Relaxed structures: Ta2WMn

Films of Ta2WMn with (110) faces were cut to different thicknesses. Each has the bulk's composition, and bare surfaces. The in-plane lattice was held at the bulk's, and all atoms relaxed.

The (110) surface of Ta2WMn (P4/mmm), 4.4 Å film, spin-polarized, relaxed in PBEsol (GPAW):
8
Lattice="6.2745 0 0 0 4.4235 0 0 0 15.2084" pbc="T T F"
Ta 1.597 2.212 6.541
Ta 4.677 2.212 6.541
W 0 0 6.571
Mn 3.137 0 6.739
Mn 3.137 2.212 8.469
W 0 2.212 8.637
Ta 1.597 0 8.668
Ta 4.677 0 8.668

The (110) surface of Ta2WMn (P4/mmm), 4.4 Å film, spin-polarized, relaxed in r2SCAN (VASP) (doubtful):
8
Lattice="6.3194 0 0 0 4.4474 0 0 0 15.2084" pbc="T T F"
Ta 1.539 2.224 6.485
Ta 4.78 2.224 6.485
W 0 0 6.555
Mn 3.16 0 6.655
Mn 3.16 2.224 8.553
Ta 1.539 0 8.723
Ta 4.78 0 8.723
W 0 2.224 8.654

The (110) surface of Ta2WMn (P4/mmm), 6.6 Å film, spin-polarized, relaxed in PBEsol (GPAW):
12
Lattice="6.2745 0 0 0 4.4235 0 0 0 17.4168" pbc="T T F"
W 0 0 6.507
Ta 1.628 2.212 6.529
Ta 4.647 2.212 6.529
Mn 3.137 0 6.663
Ta 1.614 0 8.708
Ta 4.66 0 8.708
W 0 2.212 8.708
Mn 3.137 2.212 8.708
Mn 3.137 0 10.753
W 0 0 10.91
Ta 1.628 2.212 10.888
Ta 4.647 2.212 10.888

The (110) surface of Ta2WMn (P4/mmm), 6.6 Å film, spin-polarized, relaxed in r2SCAN (VASP) (doubtful):
12
Lattice="6.3194 0 0 0 4.4474 0 0 0 17.4168" pbc="T T F"
Ta 1.564 2.224 6.447
Ta 4.755 2.224 6.447
W 0 0 6.498
Mn 3.16 0 6.514
Ta 1.586 0 8.708
Ta 4.734 0 8.708
W 0 2.224 8.708
Mn 3.16 2.224 8.708
W 0 0 10.919
Mn 3.16 0 10.903
Ta 1.564 2.224 10.969
Ta 4.755 2.224 10.969

The (110) surface of Ta2WMn (P4/mmm), 8.8 Å film, relaxed in PBEsol (GPAW):
16
Lattice="6.2745 0 0 0 4.4235 0 0 0 19.6252" pbc="T T F"
W 0 0 6.512
Ta 1.637 2.212 6.541
Ta 4.638 2.212 6.541
Mn 3.137 0 6.72
Ta 1.63 0 8.701
Ta 4.644 0 8.701
W 0 2.212 8.699
Mn 3.137 2.212 8.702
W 0 0 10.926
Mn 3.137 0 10.923
Ta 1.63 2.212 10.924
Ta 4.644 2.212 10.924
Mn 3.137 2.212 12.905
Ta 1.637 0 13.084
Ta 4.638 0 13.084
W 0 2.212 13.113

The (110) surface of Ta2WMn (P4/mmm), 8.8 Å film, relaxed in r2SCAN (VASP):
16
Lattice="6.3194 0 0 0 4.4474 0 0 0 19.6252" pbc="T T F"
W 0 0 6.474
Ta 1.646 2.224 6.532
Ta 4.674 2.224 6.532
Mn 3.16 0 6.705
Ta 1.645 0 8.694
Ta 4.674 0 8.694
W 0 2.224 8.691
Mn 3.16 2.224 8.697
W 0 0 10.934
Mn 3.16 0 10.928
Ta 1.645 2.224 10.931
Ta 4.674 2.224 10.931
Mn 3.16 2.224 12.92
Ta 1.646 0 13.094
Ta 4.674 0 13.094
W 0 2.224 13.151

The (110) surface of Ta2WMn (P4/mmm), 11.0 Å film, relaxed in PBEsol (GPAW):
20
Lattice="6.2745 0 0 0 4.4235 0 0 0 21.8336" pbc="T T F"
W 0 0 6.495
Ta 1.634 2.212 6.535
Ta 4.641 2.212 6.535
Mn 3.137 0 6.716
Ta 1.627 0 8.706
Ta 4.647 0 8.706
W 0 2.212 8.69
Mn 3.137 2.212 8.714
W 0 0 10.917
Mn 3.137 0 10.917
Ta 1.638 2.212 10.917
Ta 4.636 2.212 10.917
Ta 1.627 0 13.128
Ta 4.647 0 13.128
W 0 2.212 13.143
Mn 3.137 2.212 13.12
Mn 3.137 0 15.118
W 0 0 15.338
Ta 1.634 2.212 15.298
Ta 4.641 2.212 15.298

The (110) surface of Ta2WMn (P4/mmm), 11.0 Å film, relaxed in r2SCAN (VASP):
20
Lattice="6.3194 0 0 0 4.4474 0 0 0 21.8336" pbc="T T F"
W 0 0 6.452
Ta 1.644 2.224 6.521
Ta 4.676 2.224 6.521
Mn 3.16 0 6.693
Ta 1.643 0 8.695
Ta 4.676 0 8.695
W 0 2.224 8.677
Mn 3.16 2.224 8.707
W 0 0 10.917
Mn 3.16 0 10.917
Ta 1.653 2.224 10.917
Ta 4.666 2.224 10.917
Ta 1.643 0 13.139
Ta 4.676 0 13.139
Mn 3.16 2.224 13.127
W 0 2.224 13.157
Mn 3.16 0 15.141
Ta 1.644 2.224 15.312
Ta 4.676 2.224 15.312
W 0 0 15.381
